Relaxed structures: BiSbTe3

In BiSbTe3, every Te atom was replaced by S or Se. Each began in the structure of BiSbTe3, and the atoms and the lattice relaxed within its symmetry.

BiSbS3 (P21/m), relaxed in PBE+D3(BJ):
{"group": "P2_1/m", "cell": {"a": 6.902, "b": 3.945, "c": 9.389, "beta": 104.2}, "sites": [["Bi", "2e", 0.1454, 0.75, 0.1947], ["S", "2e", 0.0183, 0.25, 0.3577], ["S", "2e", 0.2417, 0.25, 0.9977], ["S", "2e", 0.447, 0.25, 0.6406], ["Sb", "2e", 0.3432, 0.75, 0.7924]]}

BiSbSe3 (P21/m), relaxed in PBE+D3(BJ):
{"group": "P2_1/m", "cell": {"a": 7.085, "b": 4.083, "c": 9.734, "beta": 103.94}, "sites": [["Bi", "2e", 0.1467, 0.75, 0.1942], ["Sb", "2e", 0.3447, 0.75, 0.7924], ["Se", "2e", 0.0289, 0.25, 0.3657], ["Se", "2e", 0.2528, 0.25, 0.9969], ["Se", "2e", 0.4523, 0.25, 0.6323]]}
